Relaxed structures from a DFT study of H on O's site in LiNbO3 (R3c)

They can include metastable forms and reference structures, such as a clean host or a free molecule. Learned potentials proposed many of the starting structures, and made any amorphous part.

A periodic cell (HLi16Nb16O47, charge +1), relaxed in r2SCAN:
80
Lattice="-5.1376 -8.8986 0 -10.2753 0 0 -5.1376 -2.9662 -9.2559" pbc="T T T"
Li -12.824 -7.401 -9.247
Li -7.751 -7.42 -9.242
Li -10.277 -2.96 -9.228
Nb -15.446 -6.003 -8.601
Nb -10.269 -5.917 -8.561
Nb -17.992 -10.371 -8.544
Nb -12.842 -10.38 -8.536
O -14.525 -10.558 -7.665
O -17.296 -8.83 -7.675
O -12.161 -8.843 -7.665
O -14.431 -7.289 -7.664
O -9.264 -7.279 -7.679
O -11.935 -6.14 -7.666
O -14.673 -4.402 -7.698
O -9.604 -4.383 -7.663
O -11.868 -2.838 -7.667
O -9.399 -10.532 -7.643
O -6.8 -6.082 -7.643
O -6.707 -2.821 -7.624
Li -10.257 -8.848 -7.001
Li -15.42 -8.909 -6.91
Li -12.758 -4.497 -6.945
Li -7.736 -4.423 -6.914
Nb -5.037 -3.12 -6.36
Nb -12.851 -7.423 -6.233
Nb -7.711 -7.413 -6.238
Nb -10.286 -2.95 -6.235
H -10.869 -10.363 -5.38
O -16.113 -10.316 -5.356
O -13.846 -8.787 -5.357
O -8.722 -8.79 -5.372
O -11.171 -7.67 -5.359
O -13.516 -5.877 -5.361
O -8.387 -5.871 -5.353
O -11.286 -4.325 -5.366
O -16.315 -7.585 -5.35
O -6.123 -4.252 -5.335
O -13.745 -3.115 -5.325
O -8.617 -3.14 -5.343
Li -10.29 -5.922 -4.645
Li -5.132 -5.929 -4.583
Li -7.805 -1.491 -4.551
Li -2.564 -1.479 -4.612
Nb -15.424 -8.889 -3.921
Nb -10.228 -8.882 -3.912
Nb -12.825 -4.451 -3.905
Nb -7.729 -4.447 -3.908
O -11.93 -9.134 -3.108
O -4.147 -1.386 -3.061
O -6.828 -9.082 -3.043
O -14.737 -7.358 -3.036
O -9.571 -7.36 -3.023
O -11.847 -5.833 -3.044
O -6.719 -5.805 -3.049
O -9.402 -4.626 -3.033
O -4.239 -4.638 -3.049
O -12.147 -2.924 -3.016
O -7.039 -2.91 -3.036
O -9.29 -1.351 -3.039
Li -12.848 -7.435 -2.324
Li -7.673 -7.414 -2.279
Li -5.14 -2.977 -2.321
Li -10.266 -2.945 -2.325
Nb -10.273 -5.947 -1.603
Nb -5.141 -5.921 -1.609
Nb -7.704 -1.481 -1.609
Nb -2.568 -1.477 -1.602
O -13.517 -8.823 -0.742
O -8.393 -8.839 -0.72
O -11.27 -7.291 -0.726
O -6.148 -7.287 -0.733
O -13.753 -6.109 -0.712
O -8.615 -6.098 -0.711
O -10.983 -4.386 -0.718
O -5.822 -4.383 -0.734
O -8.697 -2.84 -0.729
O -3.562 -2.843 -0.73
O -6.033 -1.651 -0.721
O -11.171 -1.647 -0.714
Li -15.413 -8.876 -0.075

A periodic cell (HLi16Nb16O47, atomic moments summing to 0.9 μB), relaxed in r2SCAN:
80
Lattice="-5.1376 -8.8986 0 -10.2753 0 0 -5.1376 -2.9662 -9.2559" pbc="T T T"
Li -15.412 -11.838 -9.239
Li -12.827 -7.403 -9.247
Li -7.743 -7.432 -9.243
Nb -17.959 -10.397 -8.597
Nb -15.428 -6 -8.604
Nb -10.268 -5.911 -8.554
Nb -12.843 -10.376 -8.538
O -14.529 -10.562 -7.671
O -9.395 -10.548 -7.66
O -12.146 -8.847 -7.662
O -14.411 -7.319 -7.677
O -9.277 -7.282 -7.683
O -11.938 -6.131 -7.666
O -9.588 -4.387 -7.659
O -11.857 -2.86 -7.675
O -17.324 -8.845 -7.647
O -6.817 -6.093 -7.633
O -14.716 -4.44 -7.616
O -6.721 -2.819 -7.625
Li -10.244 -8.862 -6.988
Li -15.431 -8.911 -6.933
Li -12.779 -4.496 -6.94
Li -7.714 -4.43 -6.908
Nb -5.026 -3.053 -6.367
Nb -7.689 -7.41 -6.274
Nb -12.864 -7.426 -6.237
Nb -10.291 -2.952 -6.233
O -16.116 -10.316 -5.358
O -13.849 -8.794 -5.356
O -8.743 -8.776 -5.362
O -11.182 -7.663 -5.362
O -13.52 -5.878 -5.357
O -11.282 -4.335 -5.366
H -10.895 -10.343 -5.333
O -16.31 -7.587 -5.347
O -8.402 -5.878 -5.344
O -6.154 -4.215 -5.306
O -13.724 -3.116 -5.326
O -8.632 -3.133 -5.34
Li -7.714 -10.362 -4.628
Li -10.285 -5.929 -4.64
Li -5.137 -5.907 -4.601
Li -7.791 -1.498 -4.541
Nb -7.692 -4.475 -3.965
Nb -15.426 -8.883 -3.92
Nb -10.223 -8.882 -3.926
Nb -12.829 -4.445 -3.909
O -11.943 -9.116 -3.103
O -11.848 -5.828 -3.051
O -4.241 -4.638 -3.051
O -4.152 -1.391 -3.059
O -6.831 -9.08 -3.043
O -14.728 -7.359 -3.036
O -9.581 -7.368 -3.014
O -6.703 -5.819 -3.041
O -9.394 -4.625 -3.02
O -12.142 -2.92 -3.018
O -7.06 -2.905 -3.011
O -9.298 -1.35 -3.041
Li -12.835 -7.428 -2.319
Li -7.678 -7.413 -2.281
Li -10.255 -2.956 -2.331
Li -5.152 -2.982 -2.34
Nb -10.242 -5.9 -1.637
Nb -5.148 -5.923 -1.605
Nb -7.681 -1.498 -1.633
Nb -2.571 -1.482 -1.602
O -13.525 -8.832 -0.745
O -8.393 -8.843 -0.722
O -11.274 -7.261 -0.706
O -6.14 -7.298 -0.73
O -13.751 -6.104 -0.724
O -8.594 -6.107 -0.715
O -10.998 -4.388 -0.702
O -5.825 -4.382 -0.735
O -8.704 -2.817 -0.704
O -3.562 -2.85 -0.732
O -11.178 -1.646 -0.71
O -6.02 -1.646 -0.717
Li -15.402 -8.89 -0.076

A periodic cell (HLi16Nb16O47, charge +3), relaxed in r2SCAN:
80
Lattice="-5.1376 -8.8986 0 -10.2753 0 0 -5.1376 -2.9662 -9.2559" pbc="T T T"
Li -12.837 -7.413 -9.197
Li -7.862 -7.432 -9.241
Li -10.256 -2.98 -9.219
Nb -17.827 -10.37 -8.657
Nb -15.5 -6.09 -8.615
Nb -12.882 -10.398 -8.516
Nb -10.298 -5.874 -8.543
O -12.231 -8.837 -7.667
O -9.246 -7.242 -7.683
O -14.577 -4.499 -7.701
O -14.547 -10.572 -7.635
O -17.338 -8.86 -7.637
O -14.464 -7.312 -7.639
O -11.932 -6.17 -7.616
O -6.803 -6.082 -7.579
O -9.615 -4.368 -7.634
O -11.877 -2.852 -7.648
Li -10.365 -8.745 -7.492
O -6.65 -2.765 -7.529
O -9.355 -10.43 -7.343
Li -15.447 -8.918 -6.867
Li -12.688 -4.534 -6.925
Li -7.775 -4.416 -6.896
H -8.994 -9.917 -6.539
Nb -5.014 -3.334 -6.47
Nb -12.885 -7.447 -6.197
Nb -7.76 -7.404 -6.217
Nb -10.313 -2.946 -6.196
O -8.779 -8.881 -5.387
O -16.139 -10.325 -5.315
O -13.885 -8.8 -5.326
O -11.195 -7.741 -5.324
O -16.368 -7.602 -5.325
O -13.544 -5.895 -5.332
O -8.445 -5.908 -5.298
O -11.33 -4.319 -5.347
O -6.146 -4.327 -5.328
O -8.631 -3.158 -5.316
O -13.83 -3.124 -5.288
Li -10.35 -5.888 -4.71
Li -5.155 -5.969 -4.556
Li -2.592 -1.525 -4.527
Li -7.968 -1.489 -4.449
Nb -15.479 -8.869 -3.902
Nb -12.867 -4.455 -3.889
Nb -7.71 -4.439 -3.905
Nb -10.212 -8.776 -3.837
O -11.924 -9.147 -3.092
O -4.182 -1.368 -3.066
O -6.855 -9.086 -2.993
O -14.773 -7.357 -3.01
O -9.513 -7.331 -2.952
O -11.854 -5.841 -3.038
O -6.75 -5.803 -3.013
O -4.265 -4.651 -3.005
O -9.418 -4.614 -2.992
O -12.186 -2.92 -3.009
O -7.051 -2.898 -3.037
O -9.307 -1.319 -2.999
Li -12.872 -7.441 -2.428
Li -10.3 -2.893 -2.386
Li -5.153 -2.954 -2.328
Li -7.647 -7.415 -2.222
Nb -10.246 -5.858 -1.64
Nb -5.177 -5.905 -1.59
Nb -7.744 -1.498 -1.572
Nb -2.613 -1.5 -1.587
O -8.395 -8.853 -0.67
O -13.566 -8.85 -0.67
O -11.266 -7.303 -0.728
O -6.186 -7.278 -0.699
O -8.665 -6.102 -0.663
O -11.083 -4.419 -0.679
O -5.851 -4.403 -0.671
O -8.738 -2.874 -0.731
O -3.618 -2.856 -0.737
O -11.215 -1.687 -0.679
O -6.065 -1.649 -0.692
O -13.821 -6.148 -0.627
Li -15.481 -8.908 -0.409

A periodic cell (HLi16Nb16O47, charge +2, atomic moments summing to 0.9 μB), relaxed in r2SCAN:
80
Lattice="-5.1376 -8.8986 0 -10.2753 0 0 -5.1376 -2.9662 -9.2559" pbc="T T T"
Li -15.445 -11.845 -9.209
Li -12.826 -7.444 -9.224
Nb -15.423 -6.065 -8.667
Nb -17.971 -10.4 -8.569
Nb -12.894 -10.395 -8.536
Nb -10.294 -5.889 -8.546
O -12.223 -8.844 -7.684
O -9.268 -7.263 -7.687
O -14.589 -4.478 -7.673
O -11.883 -2.866 -7.653
O -14.56 -10.576 -7.644
O -17.354 -8.856 -7.63
O -14.448 -7.325 -7.642
O -11.932 -6.173 -7.625
O -6.814 -6.053 -7.592
O -9.61 -4.383 -7.638
O -6.689 -2.773 -7.56
O -9.385 -10.477 -7.435
Li -10.375 -8.746 -7.279
Li -15.462 -8.937 -6.897
Li -12.7 -4.541 -6.927
Li -7.755 -4.355 -6.888
Nb -5.001 -3.266 -6.469
Nb -7.644 -7.286 -6.347
H -8.898 -9.618 -6.17
Nb -12.904 -7.458 -6.216
Nb -10.324 -2.951 -6.212
O -8.759 -8.949 -5.425
O -11.177 -7.805 -5.382
O -11.324 -4.334 -5.354
O -16.138 -10.333 -5.317
O -13.881 -8.814 -5.328
O -16.345 -7.609 -5.332
O -13.531 -5.912 -5.331
O -8.449 -5.911 -5.29
O -6.161 -4.271 -5.339
O -8.645 -3.159 -5.331
O -13.799 -3.132 -5.28
Li -10.33 -5.893 -4.678
Li -5.164 -5.931 -4.557
Li -7.986 -1.521 -4.46
Li -2.561 -1.545 -4.491
Nb -15.479 -8.87 -3.896
Nb -12.861 -4.459 -3.896
Nb -7.741 -4.462 -3.92
Nb -10.234 -8.785 -3.839
O -11.938 -9.116 -3.094
O -11.85 -5.854 -3.052
O -4.197 -1.377 -3.074
O -6.872 -9.086 -3.012
O -14.769 -7.361 -3.013
O -9.518 -7.337 -2.988
O -6.729 -5.804 -3.033
O -4.259 -4.656 -3.018
O -9.415 -4.617 -2.999
O -12.182 -2.924 -3.009
O -7.076 -2.885 -3.035
O -9.32 -1.33 -3.006
Li -10.289 -2.936 -2.413
Li -12.892 -7.41 -2.297
Li -5.166 -2.977 -2.341
Li -7.657 -7.401 -2.243
Nb -10.296 -5.905 -1.607
Nb -5.187 -5.913 -1.591
Nb -7.713 -1.502 -1.599
Nb -2.608 -1.496 -1.58
O -8.426 -8.862 -0.683
O -13.562 -8.846 -0.697
O -11.314 -7.276 -0.683
O -6.19 -7.295 -0.721
O -13.81 -6.144 -0.671
O -8.652 -6.119 -0.69
O -11.061 -4.404 -0.703
O -5.855 -4.39 -0.704
O -8.704 -2.857 -0.713
O -3.602 -2.866 -0.738
O -11.214 -1.661 -0.682
O -6.046 -1.644 -0.704
Li -15.463 -8.893 -0.286
Li -2.691 -4.489 -0.036

A periodic cell (HLi16Nb16O47, charge +3), relaxed in r2SCAN:
80
Lattice="-5.1376 -8.8986 0 -10.2753 0 0 -5.1376 -2.9662 -9.2559" pbc="T T T"
Li -7.786 -7.487 -9.226
Li -10.262 -2.974 -9.213
Nb -15.525 -6.051 -8.655
Nb -17.945 -10.438 -8.557
Nb -12.848 -10.412 -8.485
Nb -10.282 -5.892 -8.54
Li -10.244 -8.98 -8.002
O -9.383 -10.658 -7.653
O -14.456 -7.346 -7.654
O -11.838 -2.884 -7.653
O -14.536 -10.57 -7.629
O -17.349 -8.867 -7.647
O -12.145 -8.864 -7.633
O -9.359 -7.309 -7.569
O -11.933 -6.172 -7.643
O -6.808 -6.138 -7.618
O -14.549 -4.572 -7.65
O -9.59 -4.397 -7.626
O -6.691 -2.805 -7.5
Li -15.49 -8.959 -6.905
Li -12.649 -4.543 -6.905
Li -7.74 -4.46 -6.864
Nb -4.96 -3.306 -6.488
Nb -13.013 -7.44 -6.302
H -10.463 -7.56 -6.169
Nb -7.734 -7.481 -6.201
Nb -10.274 -2.952 -6.204
O -11.087 -7.636 -5.405
O -16.107 -10.327 -5.32
O -8.754 -8.858 -5.305
O -13.827 -8.81 -5.323
O -16.325 -7.631 -5.33
O -13.506 -5.916 -5.326
O -8.39 -5.921 -5.326
O -11.31 -4.316 -5.339
O -6.116 -4.312 -5.349
O -8.615 -3.173 -5.309
O -13.793 -3.124 -5.289
Li -5.143 -5.957 -4.585
Li -10.286 -5.806 -4.576
Li -12.852 -1.533 -4.608
Li -7.905 -1.506 -4.474
Nb -15.454 -8.9 -3.884
Nb -12.816 -4.458 -3.879
Nb -7.688 -4.476 -3.918
Nb -10.131 -8.813 -3.81
O -11.887 -9.156 -3.207
O -7.008 -2.918 -3.055
O -6.817 -9.092 -2.968
O -14.726 -7.381 -3.013
O -11.82 -5.845 -3.039
O -6.711 -5.84 -3.03
O -9.371 -4.667 -3.013
O -4.236 -4.65 -3.027
O -12.149 -2.927 -2.981
O -9.277 -1.361 -3.022
O -4.144 -1.389 -2.998
O -9.481 -7.355 -2.913
Li -12.828 -7.479 -2.361
Li -10.24 -2.97 -2.43
Li -5.134 -2.992 -2.317
Li -7.614 -7.422 -2.189
Nb -10.246 -5.938 -1.572
Nb -5.135 -5.918 -1.642
Nb -7.699 -1.545 -1.609
Nb -2.579 -1.511 -1.559
O -13.471 -8.849 -0.774
O -8.36 -8.863 -0.659
O -11.265 -7.297 -0.717
O -6.143 -7.251 -0.657
O -11.036 -4.398 -0.708
O -5.795 -4.415 -0.686
O -8.697 -2.879 -0.733
O -3.539 -2.877 -0.672
O -6.017 -1.678 -0.716
O -13.815 -6.141 -0.618
O -8.63 -6.101 -0.635
O -11.155 -1.645 -0.634
Li -15.372 -8.843 -0.291
Li -7.662 -4.458 -0.013

A periodic cell (HLi16Nb16O47, charge +3), relaxed in r2SCAN:
80
Lattice="-5.1376 -8.8986 0 -10.2753 0 0 -5.1376 -2.9662 -9.2559" pbc="T T T"
Nb -15.475 -6.078 -8.651
Nb -18.002 -10.375 -8.559
Nb -12.835 -10.372 -8.562
Nb -10.258 -5.896 -8.585
O -14.521 -10.573 -7.705
O -17.326 -8.842 -7.673
O -14.435 -7.332 -7.678
O -9.233 -7.263 -7.727
O -11.918 -6.185 -7.683
O -14.535 -4.522 -7.69
O -9.604 -4.381 -7.669
O -11.869 -2.837 -7.695
O -9.414 -10.57 -7.618
O -12.149 -8.879 -7.637
O -6.778 -6.074 -7.633
O -6.676 -2.809 -7.596
Li -10.229 -8.812 -7.168
Li -12.627 -4.539 -7.008
Li -15.459 -8.938 -6.937
Li -7.747 -4.424 -6.909
Nb -5.001 -3.289 -6.538
Nb -12.914 -7.411 -6.274
Nb -7.743 -7.41 -6.253
Nb -10.276 -2.925 -6.272
O -16.076 -10.28 -5.4
O -8.81 -8.812 -5.404
O -11.174 -7.667 -5.361
O -16.353 -7.59 -5.36
O -13.524 -5.856 -5.389
O -8.416 -5.878 -5.366
O -11.353 -4.264 -5.403
O -6.14 -4.273 -5.387
O -8.629 -3.149 -5.356
O -13.845 -8.767 -5.345
O -13.905 -2.987 -5.227
Li -17.883 -10.285 -4.782
Li -10.293 -5.758 -4.699
Li -5.167 -5.924 -4.598
Li -7.954 -1.501 -4.485
H -4.102 -2.159 -3.981
Nb -15.448 -8.857 -3.933
Nb -10.265 -8.655 -3.941
Nb -12.831 -4.458 -3.918
Nb -7.712 -4.443 -3.933
O -4.273 -1.486 -3.241
O -11.906 -9.125 -3.138
O -6.875 -9.106 -3.088
O -11.831 -5.824 -3.074
O -6.717 -5.801 -3.072
O -9.399 -4.639 -3.054
O -4.248 -4.631 -3.057
O -7.052 -2.88 -3.077
O -14.751 -7.346 -3.048
O -9.504 -7.328 -2.959
O -12.169 -2.91 -3.038
O -9.305 -1.323 -3.048
Li -10.251 -2.946 -2.46
Li -12.873 -7.412 -2.308
Li -7.62 -7.42 -2.275
Li -5.207 -3.002 -2.249
Nb -10.269 -5.912 -1.592
Nb -5.148 -5.897 -1.632
Nb -7.719 -1.49 -1.613
Nb -2.527 -1.486 -1.612
O -13.519 -8.819 -0.767
O -8.401 -8.849 -0.773
O -6.181 -7.276 -0.763
O -5.831 -4.368 -0.757
O -8.724 -2.852 -0.759
O -3.588 -2.829 -0.786
O -11.279 -7.263 -0.747
O -13.777 -6.123 -0.716
O -8.63 -6.069 -0.677
O -11.05 -4.37 -0.732
O -11.179 -1.624 -0.673
O -6.045 -1.645 -0.733
Li -15.409 -8.828 -0.288
Li -10.28 -8.871 -0.014
Li -2.68 -4.472 -0.026
Li -7.664 -4.416 -0.031

A periodic cell (HLi16Nb16O47, charge +2, atomic moments summing to 0.9 μB), relaxed in r2SCAN:
80
Lattice="-5.1376 -8.8986 0 -10.2753 0 0 -5.1376 -2.9662 -9.2559" pbc="T T T"
Li -7.764 -7.487 -9.212
Li -10.262 -2.963 -9.219
Nb -15.504 -6.032 -8.662
Nb -17.924 -10.453 -8.589
Nb -12.852 -10.41 -8.486
Nb -10.284 -5.89 -8.54
Li -10.228 -8.991 -7.989
O -9.379 -10.67 -7.675
O -14.43 -7.365 -7.662
O -11.836 -2.902 -7.654
O -14.541 -10.568 -7.63
O -17.364 -8.882 -7.631
O -12.127 -8.873 -7.62
O -9.366 -7.308 -7.575
O -11.932 -6.166 -7.641
O -6.832 -6.14 -7.603
O -14.572 -4.572 -7.606
O -9.584 -4.399 -7.626
O -6.706 -2.811 -7.509
Li -15.495 -8.952 -6.92
Li -12.665 -4.544 -6.896
Li -7.733 -4.466 -6.865
Nb -4.959 -3.269 -6.473
Nb -13.021 -7.446 -6.309
H -10.461 -7.54 -6.16
Nb -7.709 -7.454 -6.243
Nb -10.283 -2.953 -6.206
O -11.091 -7.61 -5.401
O -16.113 -10.33 -5.321
O -13.829 -8.819 -5.318
O -8.762 -8.837 -5.308
O -16.315 -7.63 -5.331
O -13.506 -5.92 -5.321
O -8.405 -5.915 -5.313
O -11.305 -4.324 -5.338
O -6.132 -4.292 -5.329
O -8.624 -3.165 -5.311
O -13.774 -3.122 -5.278
Li -5.146 -5.947 -4.593
Li -10.282 -5.811 -4.562
Li -12.858 -1.516 -4.618
Li -7.911 -1.51 -4.468
Nb -15.455 -8.895 -3.887
Nb -12.817 -4.458 -3.88
Nb -7.685 -4.492 -3.948
Nb -10.119 -8.82 -3.833
O -11.891 -9.162 -3.22
O -6.824 -9.089 -2.975
O -14.722 -7.381 -3.01
O -11.825 -5.849 -3.037
O -6.706 -5.844 -3.026
O -9.377 -4.659 -3.01
O -4.238 -4.649 -3.025
O -12.141 -2.934 -2.982
O -7.031 -2.921 -3.031
O -9.287 -1.362 -3.025
O -4.142 -1.402 -3.004
O -9.485 -7.369 -2.912
Li -12.815 -7.486 -2.361
Li -10.237 -2.973 -2.409
Li -5.145 -2.995 -2.322
Li -7.62 -7.42 -2.188
Nb -10.231 -5.911 -1.585
Nb -5.138 -5.92 -1.637
Nb -7.684 -1.549 -1.628
Nb -2.585 -1.519 -1.565
O -13.48 -8.849 -0.787
O -8.359 -8.87 -0.656
O -11.277 -7.297 -0.702
O -6.135 -7.261 -0.658
O -11.031 -4.419 -0.684
O -5.804 -4.415 -0.686
O -8.69 -2.859 -0.719
O -3.541 -2.886 -0.674
O -6.006 -1.672 -0.717
O -11.161 -1.645 -0.66
O -13.817 -6.131 -0.618
O -8.607 -6.111 -0.643
Li -15.367 -8.856 -0.271
Li -7.671 -4.459 -0.012

A periodic cell (HLi38Nb38O113, charge +1), relaxed in r2SCAN:
190
Lattice="7.7065 10.3818 4.6279 12.8441 -1.4831 -4.6279 -5.1376 11.8649 -4.6279" pbc="T T T"
O 8.426 8.942 -7.7
O 6.137 10.522 -7.638
O 8.584 11.704 -7.648
Li 7.724 13.386 -7.001
Li 5.116 8.915 -6.924
Li 10.334 8.866 -6.946
Nb 7.799 10.236 -6.358
Nb 10.278 5.932 -6.23
Nb 2.56 10.381 -6.233
Nb 10.272 14.831 -6.24
O 12.156 3.027 -5.359
O 9.282 4.572 -5.358
O 6.819 5.759 -5.357
O 11.949 5.758 -5.352
O 4.472 7.483 -5.361
O 9.586 7.486 -5.374
O 1.571 9.014 -5.357
O 11.841 9.02 -5.359
O -0.896 10.203 -5.354
O 4.238 10.204 -5.356
O 9.377 10.23 -5.351
O 1.873 11.922 -5.354
H 7.1 11.859 -5.39
O 12.16 11.927 -5.352
O 9.254 13.445 -5.382
O 4.136 13.453 -5.36
O 6.814 14.572 -5.375
O 11.939 14.644 -5.355
O 11.849 17.912 -5.355
O 6.729 9.077 -5.345
O 9.586 16.358 -5.347
Li 10.275 2.968 -4.621
Li 2.57 7.412 -4.619
Li 7.71 7.415 -4.597
Li 12.85 7.419 -4.615
Li -0.011 11.865 -4.615
Li 5.05 11.852 -4.555
Li 10.277 11.865 -4.617
Li 7.693 16.306 -4.63
Li 12.821 16.301 -4.623
Nb 15.381 17.715 -3.983
Nb 10.268 0.002 -3.917
Nb 7.703 4.449 -3.919
Nb 12.838 4.453 -3.917
Nb 0.007 8.905 -3.912
Nb 5.12 8.894 -3.911
Nb 10.285 8.885 -3.908
Nb -2.571 13.349 -3.919
Nb 2.55 13.341 -3.925
Nb 12.84 13.344 -3.913
Nb 7.753 13.378 -3.918
Nb 10.276 17.796 -3.914
O 13.843 3.092 -3.051
O 6.131 7.538 -3.051
O 5.816 10.439 -3.05
O 8.694 11.967 -3.071
O 6.047 13.118 -3.116
O 16.306 13.164 -3.052
O 6.145 16.421 -3.053
O 16.398 16.43 -3.051
O 8.593 -0.18 -3.042
O 5.814 1.54 -3.043
O 10.965 1.535 -3.044
O 3.558 3.087 -3.043
O 8.701 3.08 -3.043
O 6.028 4.269 -3.044
O 11.17 4.263 -3.033
O 3.251 5.993 -3.046
O 8.39 5.985 -3.041
O 13.528 5.991 -3.04
O 0.991 7.536 -3.041
O 11.266 7.524 -3.038
O -1.675 8.707 -3.049
O 3.452 8.724 -3.04
O 8.6 8.714 -3.049
O 13.733 8.719 -3.04
O 0.681 10.446 -3.038
O 10.962 10.433 -3.042
O 16.097 10.439 -3.042
O -1.585 11.987 -3.04
O 3.553 11.988 -3.049
O 13.834 11.988 -3.039
O 0.882 13.174 -3.04
O 11.161 13.172 -3.046
O -1.886 14.886 -3.044
O 3.253 14.887 -3.043
O 8.414 14.877 -3.033
O 13.529 14.897 -3.049
O 0.992 16.434 -3.044
O 11.277 16.437 -3.041
O 3.464 17.615 -3.044
O 8.6 17.609 -3.037
O 13.75 17.634 -3.039
O 10.955 19.337 -3.038
Li 7.695 1.48 -2.306
Li -0.003 5.931 -2.304
Li 5.136 5.933 -2.304
Li 10.274 5.922 -2.294
Li 15.413 5.93 -2.301
Li 2.565 10.386 -2.294
Li 7.706 10.375 -2.321
Li 12.845 10.379 -2.3
Li -0.005 14.834 -2.299
Li 5.156 14.81 -2.329
Li 10.294 14.835 -2.284
Li 15.413 14.819 -2.298
Li 7.706 19.281 -2.303
Nb -0.007 2.966 -1.604
Nb 5.13 2.967 -1.605
Nb 10.258 2.951 -1.612
Nb 2.564 7.41 -1.598
Nb 7.707 7.415 -1.603
Nb 12.85 7.412 -1.597
Nb 17.978 7.414 -1.604
Nb -0.003 11.869 -1.597
Nb 5.145 11.856 -1.608
Nb 10.273 11.858 -1.606
Nb 15.413 11.862 -1.603
Nb 2.586 16.279 -1.631
Nb 7.699 16.333 -1.59
Nb 12.848 16.308 -1.601
Nb 5.137 20.767 -1.603
O 4.467 13.416 -0.757
O 1.879 0.057 -0.722
O 4.135 1.605 -0.724
O 1.668 2.785 -0.725
O 6.811 2.787 -0.731
O 4.449 4.508 -0.729
O 9.603 4.49 -0.723
O 11.851 6.048 -0.729
O 1.57 6.051 -0.729
O 6.709 6.054 -0.731
O 4.243 7.236 -0.726
O 9.383 7.228 -0.725
O 14.524 7.233 -0.723
O 1.887 8.958 -0.727
O 7.023 8.957 -0.734
O 12.158 8.953 -0.728
O 17.3 8.952 -0.719
O 4.148 10.507 -0.729
O 9.279 10.5 -0.735
O 14.417 10.502 -0.728
O 19.549 10.501 -0.733
O 1.673 11.688 -0.725
O 6.819 11.692 -0.736
O 11.946 11.685 -0.73
O 17.088 11.684 -0.724
O 9.593 13.406 -0.736
O 14.73 13.408 -0.733
O 6.716 14.948 -0.741
O 1.578 14.955 -0.729
O 11.855 14.954 -0.727
O 4.243 16.144 -0.73
O 9.381 16.137 -0.73
O 1.876 17.85 -0.734
O 7.014 17.86 -0.724
O 4.143 19.392 -0.741
O 1.676 20.586 -0.728
Li 2.562 4.45 0.009
Li 7.706 4.452 0.003
Li 5.139 8.899 0.011
Li 10.271 8.896 0.011
Li 15.41 8.898 0.014
Li 2.578 13.346 0.009
Li 7.71 13.348 0.01
Li 12.844 13.345 0.012
Li 5.144 17.8 0.014
Nb 5.136 5.932 0.709
Nb 10.283 5.931 0.712
Nb 2.565 10.379 0.714
Nb 7.705 10.382 0.708
Nb 12.84 10.38 0.71
Nb 5.14 14.826 0.706
Nb 10.268 14.831 0.714
O 3.46 5.747 1.596
O 5.82 7.47 1.588
O 10.962 7.468 1.589
O 3.562 9.018 1.588
O 8.703 9.021 1.58
O 13.833 9.017 1.587
O 6.029 10.2 1.584
O 11.163 10.201 1.588
O 8.387 11.924 1.582
O 6.128 13.465 1.579
O 8.593 14.653 1.584
O 5.816 16.37 1.585
Li 7.711 7.418 2.297
Li 5.138 11.862 2.323
Li 10.269 11.866 2.322
Li 7.696 10.39 4.583
